Relaxed structures: CaAl2O4

In CaAl2O4, one Al atom in 8 (site 2 of 2) was replaced by Be, Nb or Rh. All runs used one cell of 28 atoms, in which the atoms and the lattice relaxed.

Be substituting for Al (site 2 of 2) in CaAl2O4 (P21/m), 1 in 8, spin-polarized, relaxed in r2SCAN:
28
Lattice="-5.5362 3.7356 0.06 5.5362 3.7356 -0.06 1.4429 -3.7356 -6.9326" pbc="T T T"
O 2.113 -0.934 -6.476
O 4.891 -0.934 -6.472
O -0.647 -0.934 -6.389
O 2.136 2.802 -6.429
Al 2.129 0.899 -6.184
Al 4.89 0.935 -6.062
Al -3.408 0.969 -6.124
Al -0.646 0.933 -6.002
O 0.799 0.922 -4.827
O 3.478 0.9 -4.846
O -2.058 0.968 -4.786
O 0.799 4.681 -4.827
Ca 2.095 -0.934 -3.96
Ca 2.196 2.802 -4.029
Ca -0.617 1.026 -2.887
Ca -0.617 4.578 -2.887
O 0.776 2.802 -2.251
O 3.527 2.802 -2.159
O 0.663 -0.934 -2.102
O -1.994 2.802 -2.037
Al 2.064 2.802 -0.962
Al -3.432 2.802 -0.86
Al 4.823 2.802 -0.842
Be -0.939 2.802 -0.639
O -0.714 0.948 -0.504
O -3.464 4.67 -0.474
O -0.714 4.655 -0.504
O 2.072 4.669 -0.534

Be substituting for Al (site 2 of 2) in CaAl2O4 (P21/m), 1 in 8, spin-polarized, relaxed in PBEsol:
28
Lattice="-5.5269 3.7401 0.0489 5.5269 3.7401 -0.0489 1.4269 -3.7401 -6.9093" pbc="T T T"
O -0.647 -0.935 -6.378
O 2.097 -0.935 -6.437
O 4.868 -0.935 -6.436
O 2.121 2.805 -6.399
Al 2.113 0.904 -6.151
Al -3.414 0.966 -6.102
Al -0.654 0.929 -5.983
Al 4.873 0.941 -6.032
O 0.785 0.925 -4.794
O 3.459 0.908 -4.81
O -2.068 0.962 -4.761
O 0.785 4.685 -4.794
Ca 2.167 2.805 -3.995
Ca 2.082 -0.935 -3.946
Ca -0.627 1.03 -2.881
Ca -0.627 4.58 -2.881
O 0.734 2.805 -2.226
O 3.515 2.805 -2.157
O 0.66 -0.935 -2.108
O -1.995 2.805 -2.061
Al 2.05 2.805 -0.962
Al -3.419 2.805 -0.876
Al 4.815 2.805 -0.839
Be -0.887 2.805 -0.675
O -0.71 0.952 -0.511
O -3.457 4.675 -0.486
O -0.71 4.658 -0.511
O 2.07 4.675 -0.535

Nb substituting for Al (site 2 of 2) in CaAl2O4 (P21/m), 1 in 8, spin-polarized, relaxed in r2SCAN:
28
Lattice="-5.679 3.8234 -0.0075 5.679 3.8234 0.0075 1.3948 -3.8234 -6.9799" pbc="T T T"
O 4.946 -0.956 -6.469
O -0.862 -0.956 -6.437
O 2.218 -0.956 -6.406
O 2.102 2.868 -6.447
Al -3.542 0.949 -6.177
Al 2.137 0.963 -6.169
Al 4.898 0.943 -6.055
Al -0.781 0.969 -6.063
O 0.715 0.932 -4.899
O 6.394 0.98 -4.891
O -2.205 0.95 -4.835
O 3.474 0.962 -4.827
Ca 2.045 -0.956 -4.002
Ca 2.202 2.868 -4.001
Ca -0.719 0.923 -3.015
Ca -0.719 4.812 -3.015
O -2.308 2.868 -2.225
O 0.893 2.868 -2.199
O 0.63 -0.956 -2.093
O 3.639 2.868 -2.115
Al -3.604 2.868 -0.894
Nb -0.72 2.868 -0.881
Al 2.22 2.868 -0.885
Al 4.958 2.868 -0.765
O -0.697 0.865 -0.505
O -3.545 4.783 -0.472
O 2.134 4.776 -0.464
O -0.697 4.87 -0.505

Nb substituting for Al (site 2 of 2) in CaAl2O4 (P21/m), 1 in 8, spin-polarized, relaxed in PBEsol:
28
Lattice="-5.6724 3.8259 -0.0114 5.6724 3.8259 0.0114 1.3884 -3.8259 -6.959" pbc="T T T"
O -0.863 -0.956 -6.417
O 2.21 -0.956 -6.383
O 4.938 -0.956 -6.443
O 2.091 2.869 -6.424
Al -3.545 0.951 -6.156
Al 2.127 0.962 -6.145
Al 4.888 0.946 -6.029
Al -0.784 0.967 -6.041
O 0.711 0.931 -4.873
O 6.383 0.982 -4.861
O -2.211 0.95 -4.808
O 3.461 0.963 -4.797
Ca 2.043 -0.956 -3.985
Ca 2.197 2.869 -3.986
Ca -0.723 0.925 -3.005
Ca -0.723 4.814 -3.005
O -2.288 2.869 -2.229
O 0.879 2.869 -2.198
O 0.632 -0.956 -2.101
O 3.633 2.869 -2.122
Al -3.595 2.869 -0.898
Nb -0.716 2.869 -0.88
Al 2.215 2.869 -0.884
Al 4.953 2.869 -0.767
O -0.697 0.874 -0.515
O -3.54 4.785 -0.479
O 2.133 4.779 -0.467
O -0.697 4.865 -0.515

Rh substituting for Al (site 2 of 2) in CaAl2O4 (P21/m), 1 in 8, relaxed in r2SCAN:
28
Lattice="-5.5996 3.8088 0.0088 5.5996 3.8088 -0.0088 1.3955 -3.8088 -6.941" pbc="T T T"
O 4.891 -0.952 -6.452
O -0.785 -0.952 -6.387
O 2.167 -0.952 -6.381
O 2.097 2.857 -6.424
Al 2.119 0.964 -6.153
Al -3.48 0.941 -6.144
Al 4.868 0.93 -6.043
Al -0.732 0.975 -6.034
O 0.733 0.947 -4.848
O 3.452 0.95 -4.815
O -2.148 0.955 -4.806
O 0.733 4.767 -4.848
Ca 2.031 -0.952 -3.98
Ca 2.155 2.857 -3.988
Ca -0.695 0.991 -2.954
Ca -0.695 4.722 -2.954
O -2.177 2.857 -2.197
O 0.787 2.857 -2.195
O 0.64 -0.952 -2.097
O 3.566 2.857 -2.131
Al -3.512 2.857 -0.889
Al 2.149 2.857 -0.907
Rh -0.709 2.857 -0.792
Al 4.884 2.857 -0.804
O -0.704 0.884 -0.49
O -3.498 4.763 -0.482
O -0.704 4.829 -0.49
O 2.101 4.759 -0.491

Rh substituting for Al (site 2 of 2) in CaAl2O4 (P21/m), 1 in 8, relaxed in PBEsol:
28
Lattice="-5.5929 3.8122 0.0091 5.5929 3.8122 -0.0091 1.3942 -3.8122 -6.9209" pbc="T T T"
O -0.779 -0.953 -6.365
O 2.162 -0.953 -6.359
O 4.887 -0.953 -6.43
O 2.093 2.859 -6.401
Al -3.477 0.942 -6.121
Al 2.116 0.964 -6.13
Al 4.863 0.932 -6.02
Al -0.73 0.974 -6.011
O 0.735 0.947 -4.819
O -2.147 0.955 -4.777
O 3.446 0.951 -4.787
O 0.735 4.771 -4.819
Ca 2.031 -0.953 -3.965
Ca 2.149 2.859 -3.974
Ca -0.695 0.997 -2.944
Ca -0.695 4.721 -2.944
O -2.163 2.859 -2.201
O 0.775 2.859 -2.199
O 0.641 -0.953 -2.106
O 3.561 2.859 -2.142
Al -3.503 2.859 -0.891
Al 2.143 2.859 -0.91
Rh -0.707 2.859 -0.793
Al 4.878 2.859 -0.811
O -0.705 0.892 -0.495
O -3.493 4.767 -0.487
O -0.705 4.826 -0.495
O 2.1 4.764 -0.496
